La4Al3InSe8 (Cm)

La4Al3InSe8 was derived from LaGaSe2 (Pmc21) by replacing Ga by In, then replacing 75% of the In by Al in an ordered pattern.

Method
We optimised the atoms and lattice with plane-wave HSE06 in VASP, keeping the symmetry. For comparison we relaxed it with r2SCAN (VASP) and the machine-learned potential PET-OMat-S.

Computing times, on virtual CPUs of a shared Intel Xeon server
Method | k-points | One run
HSE06 (VASP) | 2×2×2 | 9 min on 16 CPUs
r2SCAN (VASP) | 4×4×4 | 3.3 min on 12 CPUs
TM (VASP) | 4×4×4 | 83 min on 2 CPUs
PET-OMat-S | n/a | under 1 s on 1 CPU
One run is the wall time to compute the 16-atom cell from scratch, at fixed geometry with those k-points, plus any analysis of its bands, orbitals and charges, which differs between methods. Semilocal runs correct the energies, forces and stresses of HSE06 (VASP) for a coarse k-mesh, and a single run's time leaves them out.

The HSE06 k-mesh is coarse, which can put its gap about 0.05 eV off.

Properties
Property | HSE06 | r2SCAN | PET-OMat-S
Band gap (eV) | 0.63 | 0.48 | n/a
Formation energy (eV/atom) | −1.560 | −1.578 | −1.366
Volume per atom (Å³) | 25.12 | 25.46 | 25.59
Bulk modulus (GPa) | n/a | n/a | 55
Harmonic-mean electron mass (m_e) | n/a | 0.758 | n/a
Harmonic-mean hole mass (m_e) | n/a | 0.38 | n/a

PBEsol in the program VASP disagrees on the band gap, giving 0.00 eV.

Stability
At 0 K, PET-OMat-S finds no imaginary vibration in a supercell of 64 atoms.

Structure
The crystal is monoclinic (Cm). Its primitive cell in extended XYZ format, in Å:
16
Lattice="-4.2083 5.9236 -0.0128 -4.2083 -5.9236 0.0128 4.2083 -0.0168 8.0602" pbc="T T T"
Al -2.104 -3.182 1.449
Al -2.104 2.782 1.348
Al -2.104 -2.738 5.519
In -2.104 3.161 5.339
Se -4.211 -3.682 2.841
Se -4.205 2.241 2.829
Se 0.125 3.675 6.978
Se -0.125 -2.249 6.99
Se 2.104 0.728 5.737
Se -2.104 0.582 5.801
Se -2.104 -0.741 1.716
Se -6.312 -0.725 1.761
La -0.003 -5.188 8.048
La 0.003 0.735 8.035
La -4.168 -0.737 3.987
La -0.041 -0.737 3.987